Hexagonal TiNbCo6 from first principles

The starting structure is that of TiPt3 (P63/mmc), with Pt replaced by Co, and the Ti on one of its sites replaced by Nb.

Method
VASP relaxed the atoms and the lattice in PBE, with PBE PAW potentials (Ti_pv, Co, Nb_pv), a 520 eV cutoff, Gaussian smearing of 0.1 eV and 6×6×3 k-points along the computed cell's own vectors. The spins are collinear and spin–orbit coupling is left out, so no moment has an orbital part. An atom's moment is the part within a sphere round it, so the atoms' moments needn't add up to the cell's. In a test, such moments on V to Ni lay typically 0.2 to 0.4 μB from measured ordered moments. In a test, a search of spin orders like the one below ended with antiparallel spins for three in four known antiferromagnets, and with parallel ones for seven in eight ferromagnets.

Computing times, on virtual CPUs of a shared server
Method | k-points | Work | Runs | Total CPU time
PBE (VASP) | 6×6×3 | 1 cell of 16 atoms, relaxed | 5 | 2 h
A total includes any relaxation, mostly from another method's geometry, and further runs for band edges, spin states, other properties or references, whose cells and meshes can differ.

The PBE formation energy is against the pure elements, each relaxed by the same method, and has no fitted corrections. In a test on known compounds, such values lay typically 0.05 eV per atom from measured enthalpies, and over 0.18 in one case of ten. It doesn't show whether the crystal is stable against other compounds.

Structure
The crystal is hexagonal, P63/mmc (No. 194), with a = 5.141 Å, c = 8.375 Å. These and the sites are of the conventional cell, and the computed one has 16 atoms.

Element | Site | Position | Spin moment in PBE (μB)
Ti | 2a | 0, 0, 0 | −0.44
Co | 6g | 0, 1/2, 0 | 0.92
Co | 6h | 0.3438, 0.1719, 1/4 | 0.94
Nb | 2c | 1/3, 2/3, 1/4 | −0.40

Results
Property | Method and value
Net spin moment of the 16-atom cell | PBE gives 9.15 μB
Formation energy | PBE gives −0.189 eV/atom
Volume | PBE gives 11.98 Å³ per atom

In PBE the state given has antiparallel spins that don't cancel, and no gap or one of under 0.1 eV. Its spins started with sizes of 2.5 μB on Co. The crystal was first relaxed from a start with parallel spins, and two other patterns of signs were then tried at that geometry. The first state is the one given. The nearest other had no atom with a moment of 0.1 μB or more, with a net moment of 0.17 μB for this cell, and lay 18 meV per atom of Co above it. An order that wasn't tried may lie lower. The relaxation kept the symmetry of the atoms and their starting spins. Any distortions of under 0.02 Å were then averaged out.